Relaxed structures: HfZr2NbN4

Films of HfZr2NbN4 with (11-20) faces were cut to different thicknesses. Each has the bulk's composition, and bare surfaces. The in-plane lattice was held at the bulk's, and all atoms relaxed.

HfZr2NbN4 (R3m), relaxed in r2SCAN:
{"group": "R3m", "cell": {"a": 3.199, "c": 31.426}, "sites": [["Hf", "3a", 0, 0, 0.2519], ["N", "3a", 0, 0, 0.1236], ["N", "3a", 0, 0, 0.3735], ["N", "3a", 0, 0, 0.6246], ["N", "3a", 0, 0, 0.8781], ["Nb", "3a", 0, 0, 0.9999], ["Zr", "3a", 0, 0, 0.5], ["Zr", "3a", 0, 0, 0.7484]]}

HfZr2NbN4 (R3m), relaxed in PBEsol:
{"group": "R3m", "cell": {"a": 3.177, "c": 31.196}, "sites": [["Hf", "3a", 0, 0, 0.7482], ["N", "3a", 0, 0, 0.1223], ["N", "3a", 0, 0, 0.3747], ["N", "3a", 0, 0, 0.6269], ["N", "3a", 0, 0, 0.8762], ["Nb", "3a", 0, 0, 0.0001], ["Zr", "3a", 0, 0, 0.2516], ["Zr", "3a", 0, 0, 0.4999]]}

The (11-20) surface of HfZr2NbN4 (R3m), 4.8 Å film, relaxed in r2SCAN:
24
Lattice="10.6356 0.0002 0 -0.9625 5.4571 0 0 0 16.1768" pbc="T T F"
N 9.23 0.689 6.505
Hf 2.419 1.447 6.517
Zr 5.3 0.046 6.559
N 6.252 2.026 6.552
N 3.329 3.401 6.559
Zr 7.336 4.131 6.573
Nb 10.06 2.459 6.738
N 0.492 4.868 6.655
N 3.812 0.716 8.088
Zr 7.69 1.37 8.088
N 1.132 1.993 8.088
Zr 4.854 2.79 8.088
N 8.691 3.46 8.088
Hf 1.893 4.1 8.088
N 5.808 4.785 8.088
Nb -0.84 5.415 8.088
Nb 10.06 2.459 9.438
N 0.492 4.868 9.522
Zr 5.3 0.046 9.618
N 6.252 2.026 9.624
N 3.329 3.401 9.618
Zr 7.336 4.131 9.604
N 9.23 0.689 9.671
Hf 2.419 1.447 9.66

The (11-20) surface of HfZr2NbN4 (R3m), 4.8 Å film, relaxed in PBEsol:
24
Lattice="10.5592 -0.0001 0 -0.9557 5.4187 0 0 0 16.1768" pbc="T T F"
N 9.195 0.739 6.538
N 6.237 2.045 6.544
N 3.302 3.349 6.544
Zr 5.263 0.027 6.585
Hf 2.399 1.373 6.552
Zr 7.242 4.118 6.59
N 0.459 4.748 6.619
Nb 10.047 2.577 6.767
N 3.785 0.684 8.088
Zr 7.652 1.386 8.088
N 1.062 1.956 8.088
Zr 4.808 2.746 8.088
N 8.629 3.424 8.088
Hf 1.905 4.039 8.088
N 5.759 4.767 8.088
Nb -0.888 5.361 8.088
Nb 10.047 2.577 9.409
Zr 5.263 0.027 9.591
N 9.195 0.739 9.639
Hf 2.399 1.373 9.624
N 6.237 2.045 9.633
N 3.302 3.349 9.632
Zr 7.242 4.118 9.586
N 0.459 4.748 9.558

The (11-20) surface of HfZr2NbN4 (R3m), 6.4 Å film, relaxed in r2SCAN:
32
Lattice="10.6356 0.0002 0 -0.9625 5.4571 0 0 0 17.7652" pbc="T T F"
Zr 5.36 0.074 6.407
N 6.261 2.005 6.536
Zr 7.26 4.255 6.525
N 9.25 0.735 6.613
Hf 2.477 1.276 6.575
N 3.33 3.31 6.569
N 0.452 4.781 6.663
Nb 10.111 2.674 6.896
Zr 7.715 1.424 8.047
N 1.135 1.943 8.031
Zr 4.846 2.753 8.033
N 8.595 3.508 8.004
Hf 1.926 4.005 7.977
N 5.771 4.815 8.024
Nb 0.017 0.008 8.067
N 3.841 0.635 8.056
Zr 5.328 0.024 9.732
N 6.253 2.087 9.741
Nb -0.464 2.736 9.698
N 3.36 3.364 9.709
Zr 7.234 4.153 9.718
N 0.654 4.672 9.734
N 9.076 0.779 9.762
Hf 2.407 1.277 9.788
Nb 9.63 5.403 10.869
N 0.933 2.052 11.102
N 3.811 0.582 11.196
Zr 7.742 1.527 11.24
N 8.769 3.463 11.153
Hf 1.995 4.005 11.19
N 5.78 4.733 11.229
Zr 4.878 2.802 11.358

The (11-20) surface of HfZr2NbN4 (R3m), 6.4 Å film, relaxed in PBEsol:
32
Lattice="10.5592 -0.0001 0 -0.9557 5.4187 0 0 0 17.7652" pbc="T T F"
Zr 5.284 0.026 6.531
N 6.244 2.025 6.538
N 9.199 0.727 6.607
Hf 2.397 1.304 6.595
N 3.311 3.334 6.554
Zr 7.217 4.15 6.577
N 0.438 4.732 6.633
Nb 10.079 2.665 6.861
N 3.801 0.648 8.037
Zr 7.671 1.4 8.039
Zr 4.808 2.72 8.039
N 8.581 3.464 8.021
Hf 1.916 4.014 8.005
N 5.754 4.772 8.022
N 1.073 1.954 8.059
Nb -0.946 5.414 8.063
Zr 5.286 0.011 9.726
N 9.059 0.754 9.744
N 6.232 2.063 9.744
Nb -0.468 2.705 9.702
N 3.323 3.357 9.728
Zr 7.194 4.11 9.726
N 0.595 4.663 9.706
Hf 2.394 1.305 9.76
Nb 9.602 5.375 10.904
N 0.916 2.023 11.133
N 3.789 0.625 11.211
Zr 7.695 1.44 11.189
Zr 4.806 2.736 11.234
N 8.721 3.436 11.158
Hf 1.919 4.014 11.17
N 5.766 4.734 11.227

The (11-20) surface of HfZr2NbN4 (R3m), 7.9 Å film, relaxed in r2SCAN:
40
Lattice="10.6356 0.0002 0 -0.9625 5.4571 0 0 0 19.3536" pbc="T T F"
N 9.224 0.613 6.465
Hf 2.301 1.417 6.453
N 6.278 2.02 6.534
Zr 5.251 0.082 6.572
N 3.312 3.416 6.591
Zr 7.381 4.095 6.597
Nb 10.117 2.401 6.711
N 0.484 4.879 6.68
Zr 4.843 2.782 7.945
Nb 0.031 0.092 7.959
N 3.81 0.692 8.042
Zr 7.737 1.358 7.984
Hf 1.874 4.09 7.979
N 5.827 4.777 7.957
N 1.076 2.063 8.142
N 8.752 3.475 8.088
Zr 5.36 0.015 9.677
N 9.223 0.62 9.677
Hf 2.442 1.364 9.677
N 6.301 2.076 9.677
Nb 10.135 2.619 9.677
N 3.345 3.404 9.677
Zr 7.293 4.111 9.677
N 0.492 4.789 9.677
N 1.076 2.063 11.212
N 3.81 0.692 11.311
N 8.752 3.475 11.266
Nb 0.031 0.092 11.394
Zr 7.737 1.358 11.37
Zr 4.843 2.782 11.409
Hf 1.874 4.09 11.374
N 5.827 4.777 11.397
Nb 10.117 2.401 12.643
N 0.484 4.879 12.674
Zr 5.251 0.082 12.781
N 6.278 2.02 12.82
N 3.312 3.416 12.762
Zr 7.381 4.095 12.757
N 9.224 0.613 12.888
Hf 2.301 1.417 12.9

The (11-20) surface of HfZr2NbN4 (R3m), 7.9 Å film, relaxed in PBEsol:
40
Lattice="10.5592 -0.0001 0 -0.9557 5.4187 0 0 0 19.3536" pbc="T T F"
N 9.167 0.682 6.491
Hf 2.328 1.377 6.54
N 6.247 2.027 6.544
Zr 5.25 0.05 6.593
N 3.296 3.367 6.569
Zr 7.291 4.105 6.604
N 0.459 4.776 6.649
Nb 10.064 2.501 6.77
Nb 0.017 0.052 7.959
N 3.774 0.676 8.044
Zr 7.681 1.365 8.001
Zr 4.811 2.748 7.968
Hf 1.879 4.037 7.991
N 5.786 4.75 8.006
N 1.032 2.013 8.133
N 8.678 3.441 8.091
Zr 5.303 0.015 9.677
N 9.179 0.649 9.677
Hf 2.393 1.328 9.677
N 6.251 2.065 9.677
Nb 10.092 2.646 9.677
N 3.31 3.372 9.677
Zr 7.235 4.094 9.677
N 0.454 4.721 9.677
N 1.032 2.013 11.22
N 3.774 0.676 11.31
N 8.678 3.441 11.263
N 5.786 4.75 11.347
Nb 0.017 0.052 11.395
Zr 7.681 1.365 11.353
Zr 4.811 2.748 11.385
Hf 1.879 4.037 11.362
Nb 10.064 2.501 12.584
N 0.459 4.776 12.704
Zr 5.25 0.05 12.761
Hf 2.328 1.377 12.814
N 6.247 2.027 12.81
N 3.296 3.367 12.784
Zr 7.291 4.105 12.75
N 9.167 0.682 12.863
